Relaxed structures: GeF4

In GeF4, every Ge atom was replaced by Si, Sn or Pb. Each began in the structure of GeF4, and the atoms and the lattice relaxed within its symmetry.

GeF4 (C2/c), relaxed in r2SCAN+D3(BJ) (our DFT code):
{"group": "C2/c", "cell": {"a": 8.939, "b": 4.27, "c": 8.193, "beta": 116.97}, "sites": [["F", "8f", 0.1208, 0.0156, 0.429], ["F", "8f", 0.1215, 0.4793, 0.1917], ["Ge", "4e", 0, 0.2475, 0.25]]}

SiF4 (C2/c), relaxed in r2SCAN+D3(BJ) (our DFT code):
{"group": "C2/c", "cell": {"a": 8.799, "b": 4.236, "c": 8.172, "beta": 117.0}, "sites": [["F", "8f", 0.1135, 0.0252, 0.4165], ["F", "8f", 0.1154, 0.453, 0.1971], ["Si", "4e", 0, 0.2393, 0.25]]}

SnF4 (C2/c), relaxed in r2SCAN+D3(BJ) (our DFT code):
{"group": "C2/c", "cell": {"a": 9.829, "b": 4.881, "c": 4.874, "beta": 100.96}, "sites": [["F", "8f", 0.1137, 0.0652, 0.6058], ["F", "8f", 0.1139, 0.4355, 0.9827], ["Sn", "4e", 0, 0.2502, 0.25]]}

SnF4 (C2/c), relaxed in rVV10 (our DFT code):
{"group": "C2/c", "cell": {"a": 9.825, "b": 5.036, "c": 4.933, "beta": 100.86}, "sites": [["F", "8f", 0.117, 0.072, 0.5982], ["F", "8f", 0.117, 0.4288, 0.9904], ["Sn", "4e", 0, 0.2504, 0.25]]}

PbF4 (C2/c), relaxed in r2SCAN+D3(BJ) (our DFT code):
{"group": "C2/c", "cell": {"a": 9.893, "b": 5.083, "c": 5.084, "beta": 101.4}, "sites": [["F", "8f", 0.1177, 0.4314, 0.6104], ["F", "8f", 0.1181, 0.0672, 0.9823], ["Pb", "4e", 0, 0.2497, 0.25]]}

PbF4 (C2/c), relaxed in rVV10 (our DFT code):
{"group": "C2/c", "cell": {"a": 9.904, "b": 5.193, "c": 5.188, "beta": 101.77}, "sites": [["F", "8f", 0.121, 0.0704, 0.6124], ["F", "8f", 0.1215, 0.4316, 0.985], ["Pb", "4e", 0, 0.2503, 0.25]]}

PbF4 (C2/c), relaxed in HSE06+D3 (VASP):
{"group": "C2/c", "cell": {"a": 10.091, "b": 5.117, "c": 5.056, "beta": 100.14}, "sites": [["F", "8f", 0.1144, 0.0694, 0.5988], ["F", "8f", 0.1146, 0.4316, 0.9836], ["Pb", "4e", 0, 0.2502, 0.25]]}

SiF4 (C2/c), held on the lattice of GeF4, relaxed in r2SCAN+D3(BJ) (our DFT code):
{"group": "C2/c", "cell": {"a": 8.944, "b": 4.27, "c": 8.189, "beta": 116.95}, "sites": [["F", "8f", 0.1121, 0.029, 0.4159], ["F", "8f", 0.1134, 0.4532, 0.1969], ["Si", "4e", 0, 0.2413, 0.25]]}

SiF4 (C2/c), held on the lattice of GeF4, relaxed in rVV10 (our DFT code):
{"group": "C2/c", "cell": {"a": 9.018, "b": 4.309, "c": 8.237, "beta": 116.9}, "sites": [["F", "8f", 0.1129, 0.0274, 0.4167], ["F", "8f", 0.1137, 0.4531, 0.196], ["Si", "4e", 0, 0.2405, 0.25]]}

SiF4 (C2/c), held on the lattice of GeF4, relaxed in HSE06+D3 (VASP):
{"group": "C2/c", "cell": {"a": 9.196, "b": 4.475, "c": 8.55, "beta": 117.02}, "sites": [["F", "8f", 0.1091, 0.0351, 0.4095], ["F", "8f", 0.1107, 0.4406, 0.1993], ["Si", "4e", 0, 0.2381, 0.25]]}
